Relaxed structures: MoN

In MoN, one Mo atom in 16 (site 2 of 2) was replaced by V, Mn or In. All runs used one cell of 32 atoms, in which the atoms and the lattice relaxed.

V substituting for Mo (site 2 of 2) in MoN (P63mc), 1 in 16, relaxed in PBEsol (VASP):
{"group": "P3m1", "cell": {"a": 5.669, "c": 11.215}, "sites": [["Mo", "1a", 0, 0, 0.4903], ["Mo", "1a", 0, 0, 0.7433], ["Mo", "1a", 0, 0, 0.9963], ["Mo", "3d", 0.0182, 0.5091, 0.4954], ["Mo", "3d", 0.0183, 0.5092, 0.9974], ["Mo", "3d", 0.5094, 0.0188, 0.2459], ["Mo", "3d", 0.5096, 0.0191, 0.7464], ["N", "1b", "1/3", "2/3", 0.3616], ["N", "1b", "1/3", "2/3", 0.8628], ["N", "1c", "2/3", "1/3", 0.1127], ["N", "1c", "2/3", "1/3", 0.6116], ["N", "3d", 0.1642, 0.3284, 0.1263], ["N", "3d", 0.1667, 0.3334, 0.6224], ["N", "3d", 0.3275, 0.1638, 0.3698], ["N", "3d", 0.3333, 0.1667, 0.8741], ["V", "1a", 0, 0, 0.2423]]}

In substituting for Mo (site 2 of 2) in MoN (P63mc), 1 in 16, relaxed in PBEsol (VASP):
{"group": "P3m1", "cell": {"a": 5.709, "c": 11.339}, "sites": [["In", "1a", 0, 0, 0.2468], ["Mo", "1a", 0, 0, 0.4984], ["Mo", "1a", 0, 0, 0.7441], ["Mo", "1a", 0, 0, 0.9918], ["Mo", "3d", 0.0179, 0.5089, 0.9937], ["Mo", "3d", 0.0214, 0.5107, 0.4977], ["Mo", "3d", 0.5106, 0.0212, 0.7459], ["Mo", "3d", 0.5109, 0.0219, 0.2456], ["N", "1b", "1/3", "2/3", 0.3606], ["N", "1b", "1/3", "2/3", 0.8594], ["N", "1c", "2/3", "1/3", 0.1101], ["N", "1c", "2/3", "1/3", 0.612], ["N", "3d", 0.1673, 0.3345, 0.6249], ["N", "3d", 0.1734, 0.3467, 0.1169], ["N", "3d", 0.3326, 0.1663, 0.8708], ["N", "3d", 0.3451, 0.1726, 0.3815]]}
